Orthorhombic Ta3NbS8 from first principles

The starting structure is that of TaS2 (P6_3/mmc), with 1/4 of the Ta replaced by Nb in one ordered arrangement.

PBE+D3(BJ): plane-wave DFT (GPAW), gave the structure

Computing times, on virtual CPUs of a shared server
Method | k-points | One run
PBE+D3(BJ) (GPAW) | 9×3×5 | 2.5 min on 4 CPUs
One run is the wall time to compute the 12-atom cell from scratch, at fixed geometry with those k-points, plus any analysis of its bands, orbitals and charges, which differs between methods.

The density of states is a broadened average over interpolated bands, and can be 20% or more from the value at the Fermi level itself. The orbitals' densities at the program's own Fermi level add up to more than the PBE+D3(BJ) density of states. Two such values in three are over 10% too low, and some by half. The formation energy's elemental references include the S8 molecule. The k-mesh alone can make changes of about 3% in the density of states, so its trend here is hardly resolved.

Property | PBE+D3(BJ)
Formation energy (eV/atom) | −1.193
Volume per atom (Å³) | 18.34
Density of states within 0.4 eV of E_F (states/eV per atom) | 0.62

It has no band gap in PBE+D3(BJ), and the states at the Fermi level are mainly Ta d and S p.

Orthorhombic, Pmm2 (No. 25), with a = 3.299 Å, b = 11.656 Å, c = 5.724 Å
S 2g (0, 0.1353, 0.666), 2h (1/2, 0.3650, 0.835), 2h (1/2, 0.1330, 0.166), 2g (0, 0.3662, 0.334)
Nb 1c (1/2, 0, 0.504)
Ta 1a (0, 0, 0.994), 1b (0, 1/2, 0.998), 1d (1/2, 1/2, 0.503)